Crystal record: La2Ni2Ga3Al (Amm2)

The starting structure is that of LaNiGa2 (Cmmm), with 1/4 of the Ga replaced by Al in one ordered arrangement.

How was it computed?
Structure relaxed by PBEsol in the program VASP. Relaxed separately: the machine-learned potential MACE-MPA-0 and r2SCAN+rVV10 (VASP).

Computing times, on virtual CPUs of a shared server
Method | k-points | One run
PBEsol (VASP) | 8×8×8 | 4.9 min on 2 CPUs
r2SCAN+rVV10 (VASP) | 8×8×8 | 12 min on 16 CPUs
MACE-MPA-0 | n/a | under 1 s on 1 CPU
One run is the wall time to compute the 8-atom cell from scratch, at fixed geometry with those k-points, plus any analysis of its bands, orbitals and charges, which differs between methods.

The density of states is a broadened average over interpolated bands, and can be 20% or more from the value at the Fermi level itself. The properties listed below are for a state with no moment on Ni.

What does the calculation predict?
Formation energy (eV/atom): PBEsol gives −0.597, MACE-MPA-0 gives −0.604
Volume per atom (Å³): PBEsol gives 19.39, MACE-MPA-0 gives 20.26, r2SCAN+rVV10 gives 19.74
Bulk modulus (GPa): MACE-MPA-0 gives 75
Density of states at E_F (states/eV per atom): PBEsol gives 0.70, r2SCAN+rVV10 gives 0.61

It has no band gap in PBEsol, and the states at the Fermi level are mainly Ni d, La d and Ga p. PBEsol in the program GPAW has no result, as it didn't converge within the allowed steps.

What is known of its stability?
At 0 K, MACE-MPA-0 finds no imaginary vibration in a supercell of 32 atoms.

Where are the atoms?
data_La2Ni2Ga3Al
_symmetry_space_group_name_H-M 'Amm2'
_symmetry_Int_Tables_number 38
_cell_length_a 4.178
_cell_length_b 4.234
_cell_length_c 17.536
_cell_angle_alpha 90
_cell_angle_beta 90
_cell_angle_gamma 90
loop_
_atom_site_label
_atom_site_fract_x
_atom_site_fract_y
_atom_site_fract_z
Al1 0.5 0 0.709
Ni1 0.5 0 0.4285
Ni2 0.5 0 0.5716
Ga1 0 0 0.5
Ga2 0.5 0 0.0001
Ga3 0.5 0 0.2916
La1 0 0 0.1386
La2 0 0 0.8607